Relaxed structures: Hf2FePtSb2

Biaxial strain was applied to Hf2FePtSb2 in the (001) plane. Positive strain is tensile. The atoms and the rest of the lattice relaxed, so that the only stress is the imposed one.

Hf2FePtSb2 (I-42d), relaxed in HSE06:
{"group": "I-42d", "cell": {"a": 6.201, "c": 12.266}, "sites": [["Fe", "4a", 0, 0, 0], ["Hf", "8d", 0.2372, 0.75, 0.125], ["Pt", "4b", 0, 0, 0.5], ["Sb", "8d", 0.2326, 0.25, 0.125]]}

Hf2FePtSb2 (I-42d), relaxed in r2SCAN+rVV10:
{"group": "I-42d", "cell": {"a": 6.203, "c": 12.266}, "sites": [["Fe", "4a", 0, 0, 0], ["Hf", "8d", 0.2407, 0.75, 0.125], ["Pt", "4b", 0, 0, 0.5], ["Sb", "8d", 0.2298, 0.25, 0.125]]}

Hf2FePtSb2 (I-42d), -2.4% biaxial strain in the (001) plane, relaxed in HSE06:
{"group": "I-42d", "cell": {"a": 6.052, "c": 12.5}, "sites": [["Fe", "4a", 0, 0, 0], ["Hf", "8d", 0.2376, 0.75, 0.125], ["Pt", "4b", 0, 0, 0.5], ["Sb", "8d", 0.2344, 0.25, 0.125]]}

Hf2FePtSb2 (I-42d), -2.4% biaxial strain in the (001) plane, relaxed in PBEsol:
{"group": "I-42d", "cell": {"a": 6.041, "c": 12.485}, "sites": [["Fe", "4a", 0, 0, 0], ["Hf", "8d", 0.2413, 0.75, 0.125], ["Pt", "4b", 0, 0, 0.5], ["Sb", "8d", 0.2316, 0.25, 0.125]]}

Hf2FePtSb2 (I-42d), -2.4% biaxial strain in the (001) plane, relaxed in r2SCAN:
{"group": "I-42d", "cell": {"a": 6.074, "c": 12.547}, "sites": [["Fe", "4a", 0, 0, 0], ["Hf", "8d", 0.241, 0.75, 0.125], ["Pt", "4b", 0, 0, 0.5], ["Sb", "8d", 0.2316, 0.25, 0.125]]}

Hf2FePtSb2 (I-42d), -2.4% biaxial strain in the (001) plane, relaxed in r2SCAN+rVV10:
{"group": "I-42d", "cell": {"a": 6.054, "c": 12.507}, "sites": [["Fe", "4a", 0, 0, 0], ["Hf", "8d", 0.2409, 0.75, 0.125], ["Pt", "4b", 0, 0, 0.5], ["Sb", "8d", 0.2319, 0.25, 0.125]]}

Hf2FePtSb2 (I-42d), -1.2% biaxial strain in the (001) plane, relaxed in HSE06:
{"group": "I-42d", "cell": {"a": 6.127, "c": 12.379}, "sites": [["Fe", "4a", 0, 0, 0], ["Hf", "8d", 0.2374, 0.75, 0.125], ["Pt", "4b", 0, 0, 0.5], ["Sb", "8d", 0.2335, 0.25, 0.125]]}

Hf2FePtSb2 (I-42d), -1.2% biaxial strain in the (001) plane, relaxed in PBEsol:
{"group": "I-42d", "cell": {"a": 6.115, "c": 12.355}, "sites": [["Fe", "4a", 0, 0, 0], ["Hf", "8d", 0.2412, 0.75, 0.125], ["Pt", "4b", 0, 0, 0.5], ["Sb", "8d", 0.2306, 0.25, 0.125]]}

Hf2FePtSb2 (I-42d), -1.2% biaxial strain in the (001) plane, relaxed in r2SCAN:
{"group": "I-42d", "cell": {"a": 6.149, "c": 12.421}, "sites": [["Fe", "4a", 0, 0, 0], ["Hf", "8d", 0.2409, 0.75, 0.125], ["Pt", "4b", 0, 0, 0.5], ["Sb", "8d", 0.2306, 0.25, 0.125]]}

Hf2FePtSb2 (I-42d), -1.2% biaxial strain in the (001) plane, relaxed in r2SCAN+rVV10:
{"group": "I-42d", "cell": {"a": 6.128, "c": 12.382}, "sites": [["Fe", "4a", 0, 0, 0], ["Hf", "8d", 0.2408, 0.75, 0.125], ["Pt", "4b", 0, 0, 0.5], ["Sb", "8d", 0.2309, 0.25, 0.125]]}

Hf2FePtSb2 (I-42d), +1.2% biaxial strain in the (001) plane, relaxed in HSE06:
{"group": "I-42d", "cell": {"a": 6.276, "c": 12.163}, "sites": [["Fe", "4a", 0, 0, 0], ["Hf", "8d", 0.2372, 0.75, 0.125], ["Pt", "4b", 0, 0, 0.5], ["Sb", "8d", 0.2316, 0.25, 0.125]]}

Hf2FePtSb2 (I-42d), +1.2% biaxial strain in the (001) plane, relaxed in PBEsol:
{"group": "I-42d", "cell": {"a": 6.264, "c": 12.126}, "sites": [["Fe", "4a", 0, 0, 0], ["Hf", "8d", 0.2412, 0.75, 0.125], ["Pt", "4b", 0, 0, 0.5], ["Sb", "8d", 0.2284, 0.25, 0.125]]}

Hf2FePtSb2 (I-42d), +1.2% biaxial strain in the (001) plane, relaxed in r2SCAN:
{"group": "I-42d", "cell": {"a": 6.298, "c": 12.198}, "sites": [["Fe", "4a", 0, 0, 0], ["Hf", "8d", 0.241, 0.75, 0.125], ["Pt", "4b", 0, 0, 0.5], ["Sb", "8d", 0.2283, 0.25, 0.125]]}

Hf2FePtSb2 (I-42d), +1.2% biaxial strain in the (001) plane, relaxed in r2SCAN+rVV10:
{"group": "I-42d", "cell": {"a": 6.277, "c": 12.159}, "sites": [["Fe", "4a", 0, 0, 0], ["Hf", "8d", 0.2408, 0.75, 0.125], ["Pt", "4b", 0, 0, 0.5], ["Sb", "8d", 0.2287, 0.25, 0.125]]}

Hf2FePtSb2 (I-42d), +2.4% biaxial strain in the (001) plane, relaxed in HSE06:
{"group": "I-42d", "cell": {"a": 6.35, "c": 12.067}, "sites": [["Fe", "4a", 0, 0, 0], ["Hf", "8d", 0.2372, 0.75, 0.125], ["Pt", "4b", 0, 0, 0.5], ["Sb", "8d", 0.2305, 0.25, 0.125]]}

Hf2FePtSb2 (I-42d), +2.4% biaxial strain in the (001) plane, relaxed in PBEsol:
{"group": "I-42d", "cell": {"a": 6.338, "c": 12.024}, "sites": [["Fe", "4a", 0, 0, 0], ["Hf", "8d", 0.2414, 0.75, 0.125], ["Pt", "4b", 0, 0, 0.5], ["Sb", "8d", 0.2272, 0.25, 0.125]]}

Hf2FePtSb2 (I-42d), +2.4% biaxial strain in the (001) plane, relaxed in r2SCAN:
{"group": "I-42d", "cell": {"a": 6.373, "c": 12.099}, "sites": [["Fe", "4a", 0, 0, 0], ["Hf", "8d", 0.2411, 0.75, 0.125], ["Pt", "4b", 0, 0, 0.5], ["Sb", "8d", 0.227, 0.25, 0.125]]}

Hf2FePtSb2 (I-42d), +2.4% biaxial strain in the (001) plane, relaxed in r2SCAN+rVV10:
{"group": "I-42d", "cell": {"a": 6.352, "c": 12.06}, "sites": [["Fe", "4a", 0, 0, 0], ["Hf", "8d", 0.241, 0.75, 0.125], ["Pt", "4b", 0, 0, 0.5], ["Sb", "8d", 0.2274, 0.25, 0.125]]}

Hf2FePtSb2 (I-42d), +2.4% biaxial strain in the (001) plane, other dimensions held, relaxed in HSE06:
{"group": "I-42d", "cell": {"a": 6.35, "c": 12.267}, "sites": [["Fe", "4a", 0, 0, 0], ["Hf", "8d", 0.2376, 0.75, 0.125], ["Pt", "4b", 0, 0, 0.5], ["Sb", "8d", 0.2309, 0.25, 0.125]]}

Hf2FePtSb2 (I-42d), +2.4% biaxial strain in the (001) plane, other dimensions held, relaxed in PBEsol:
{"group": "I-42d", "cell": {"a": 6.338, "c": 12.236}, "sites": [["Fe", "4a", 0, 0, 0], ["Hf", "8d", 0.242, 0.75, 0.125], ["Pt", "4b", 0, 0, 0.5], ["Sb", "8d", 0.2274, 0.25, 0.125]]}

Hf2FePtSb2 (I-42d), +2.4% biaxial strain in the (001) plane, other dimensions held, relaxed in r2SCAN:
{"group": "I-42d", "cell": {"a": 6.373, "c": 12.306}, "sites": [["Fe", "4a", 0, 0, 0], ["Hf", "8d", 0.2418, 0.75, 0.125], ["Pt", "4b", 0, 0, 0.5], ["Sb", "8d", 0.2272, 0.25, 0.125]]}

Hf2FePtSb2 (I-42d), +2.4% biaxial strain in the (001) plane, other dimensions held, relaxed in r2SCAN+rVV10:
{"group": "I-42d", "cell": {"a": 6.352, "c": 12.265}, "sites": [["Fe", "4a", 0, 0, 0], ["Hf", "8d", 0.2416, 0.75, 0.125], ["Pt", "4b", 0, 0, 0.5], ["Sb", "8d", 0.2276, 0.25, 0.125]]}
